Magnetic moments of Sm10CrZn3 (P63/mmc)

The starting structure is that of Y10NiCd3 (P63/mmc), with Y replaced by Sm, Ni replaced by Cr, and Cd replaced by Zn.

Method
VASP relaxed the atoms and the lattice in PBE, with PBE PAW potentials (Cr_pv, Zn, Sm_3), a 520 eV cutoff, Gaussian smearing of 0.1 eV and 3×3×3 k-points along the computed cell's own vectors. The spins are collinear and spin–orbit coupling is left out, so no moment has an orbital part. An atom's moment is the part within a sphere round it, so the atoms' moments needn't add up to the cell's. In a test, such moments on V to Ni lay typically 0.2 to 0.4 μB from measured ordered moments. In a test, a search of spin orders like the one below ended with antiparallel spins for three in four known antiferromagnets, and with parallel ones for seven in eight ferromagnets.

Computing times, on virtual CPUs of a shared server
Method | k-points | Work | Runs | Total CPU time
PBE (VASP) | 3×3×3 | 1 cell of 28 atoms, relaxed | 4 | 4.7 h
A total includes any relaxation, mostly from another method's geometry, and further runs for band edges, spin states, other properties or references, whose cells and meshes can differ.

The 4f electrons of Sm are frozen in the core, as in Sm³⁺, so no computed moment includes theirs. By Hund's rules the free ion has 0.71 μB, from spin and orbit together, and a crystal's field can lower that. The PBE formation energy is against the pure elements, each relaxed by the same method, and has no fitted corrections. In a test on known compounds, such values lay typically 0.05 eV per atom from measured enthalpies, and over 0.18 in one case of ten. It doesn't show whether the crystal is stable against other compounds.

Results
Property | Method and value
Net spin moment of the 28-atom cell, without the 4f electrons of Sm | PBE gives 3.36 μB
Formation energy | PBE gives −0.028 eV/atom
Volume | PBE gives 28.18 Å³ per atom

In PBE the state given has parallel spins, and no gap or one of under 0.1 eV. Its spins started with sizes of 3 μB on Cr. The crystal was first relaxed from a start with parallel spins, and one other pattern of signs was then tried at that geometry. The first state is the one given. The other had antiparallel spins that cancel, and lay 6 meV per atom of Cr above it. So small a difference leaves the true order open. The relaxation kept the symmetry of the atoms and their starting spins. Any distortions of under 0.02 Å were then averaged out.

Structure
The crystal is hexagonal, P63/mmc (No. 194), with a = 9.606 Å, c = 9.874 Å. These and the sites are of the conventional cell, and the computed one has 28 atoms.

Element | Site | Position | Spin moment in PBE, without the 4f electrons of Sm (μB)
Cr | 2c | 1/3, 2/3, 1/4 | 2.06
Zn | 6h | 0.2265, 0.1133, 1/4 | 0.01
Sm | 2a | 0, 0, 0 | 0.03
Sm | 6h | 0.5410, 0.0820, 1/4 | −0.04
Sm | 12k | 0.2064, 0.4129, 0.0603 | −0.04